Tetragonal Zr2Ge from first principles

The starting structure is a calculated one from the Alexandria database (agm002215374).

Structure relaxed by r2SCAN in our DFT code. Also run on that structure: the hybrid HSE06 (our DFT code). Relaxed separately: PBEsol (our DFT code) and the machine-learned potential PET-OMat-S.

Computing times, on virtual CPUs of a shared AMD EPYC server
Method | k-points | One run
r2SCAN (our DFT code) | 9×9×9 | 54 s on 1 CPU
r2SCAN (GPAW) | 9×9×9 | not given
PBEsol (our DFT code) | 9×9×9 | 31 s on 1 CPU
r2SCAN+rVV10 (our DFT code) | 9×9×9 | 37 s on 1 CPU
HSE06 (our DFT code) | 9×9×9 | 54 s on 12 CPUs
PET-OMat-S | n/a | under 1 s on 1 CPU
One run is the wall time to compute the 6-atom cell from scratch, at fixed geometry with those k-points, plus any analysis of its bands, orbitals and charges, which differs between methods.

HSE06 tends to make a metal's bands too wide and its moments too large, so a GGA is often nearer to measurement. The density of states is a broadened average over interpolated bands, and can be 20% or more from the value at the Fermi level itself.

The crystal is tetragonal (I4/mmm). Its primitive cell in POSCAR format:
Zr2Ge
1.0
0 -3.9385 0
-3.9385 0 0
1.9692 -1.9692 -7.7354
Ge Zr
2 4
Direct
0.3612 0.6388 0.2777
0.6388 0.3612 0.7223
0.5 0 0
0 0.5 0
0.1802 0.8198 0.6397
0.8198 0.1802 0.3603

Property | Method and value
Formation energy (eV/atom) | r2SCAN gives −0.757, PBEsol gives −0.765, PET-OMat-S gives −0.687
Volume per atom (Å³) | r2SCAN gives 20.00, PBEsol gives 19.42, PET-OMat-S gives 20.23
Bulk modulus (GPa) | PBEsol gives 129, PET-OMat-S gives 111
Density of states at E_F (states/eV per atom) | r2SCAN gives 0.57, HSE06 gives 0.50, PBEsol gives 0.55
Shear modulus (GPa) | PBEsol gives 64, PET-OMat-S gives 54
Highest phonon at Γ (cm⁻¹) | PBEsol gives 254, PET-OMat-S gives 247

It has no band gap in r2SCAN, and the states at the Fermi level are mainly Zr d. It has none in HSE06 either.

At 0 K, PBEsol finds no imaginary vibration at the zone centre.